Relaxed structures: Sc4SeS3

In Sc4SeS3, every Sc atom was replaced by Ga, Y or Lu. Each began in the structure of Sc4SeS3, and the atoms and the lattice relaxed within its symmetry.

Sc4SeS3 (Cmmm), relaxed in PBEsol (GPAW):
{"group": "Cmmm", "cell": {"a": 7.396, "b": 10.427, "c": 3.674}, "sites": [["S", "2d", 0, 0, 0.5], ["S", "4e", 0.25, 0.25, 0], ["Sc", "4g", 0.2293, 0, 0], ["Sc", "4j", 0, 0.239, 0.5], ["Se", "2c", 0, 0.5, 0.5]]}

Ga4SeS3 (Cmmm), relaxed in PBEsol (GPAW):
{"group": "Cmmm", "cell": {"a": 7.431, "b": 10.481, "c": 3.713}, "sites": [["Ga", "4g", 0.2428, 0, 0], ["Ga", "4j", 0, 0.2465, 0.5], ["S", "2d", 0, 0, 0.5], ["S", "4e", 0.25, 0.25, 0], ["Se", "2c", 0, 0.5, 0.5]]}

Y4SeS3 (Cmmm), relaxed in PBEsol (GPAW):
{"group": "Cmmm", "cell": {"a": 7.821, "b": 11.032, "c": 3.891}, "sites": [["S", "2d", 0, 0, 0.5], ["S", "4e", 0.25, 0.25, 0], ["Se", "2c", 0, 0.5, 0.5], ["Y", "4g", 0.2331, 0, 0], ["Y", "4j", 0, 0.2414, 0.5]]}

Lu4SeS3 (Cmmm), relaxed in PBEsol (GPAW):
{"group": "Cmmm", "cell": {"a": 7.627, "b": 10.754, "c": 3.791}, "sites": [["Lu", "4g", 0.2307, 0, 0], ["Lu", "4j", 0, 0.2401, 0.5], ["S", "2d", 0, 0, 0.5], ["S", "4e", 0.25, 0.25, 0], ["Se", "2c", 0, 0.5, 0.5]]}

Lu4SeS3 (Cmmm), held on the lattice of Sc4SeS3, relaxed in r2SCAN (VASP):
{"group": "Cmmm", "cell": {"a": 7.492, "b": 10.571, "c": 3.728}, "sites": [["Lu", "4g", 0.2321, 0, 0], ["Lu", "4j", 0, 0.241, 0.5], ["S", "2d", 0, 0, 0.5], ["S", "4e", 0.25, 0.25, 0], ["Se", "2c", 0, 0.5, 0.5]]}

Lu4SeS3 (Cmmm), held on the lattice of Sc4SeS3, relaxed in PBEsol (GPAW):
{"group": "Cmmm", "cell": {"a": 7.396, "b": 10.427, "c": 3.674}, "sites": [["Lu", "4g", 0.2335, 0, 0], ["Lu", "4j", 0, 0.2416, 0.5], ["S", "2d", 0, 0, 0.5], ["S", "4e", 0.25, 0.25, 0], ["Se", "2c", 0, 0.5, 0.5]]}
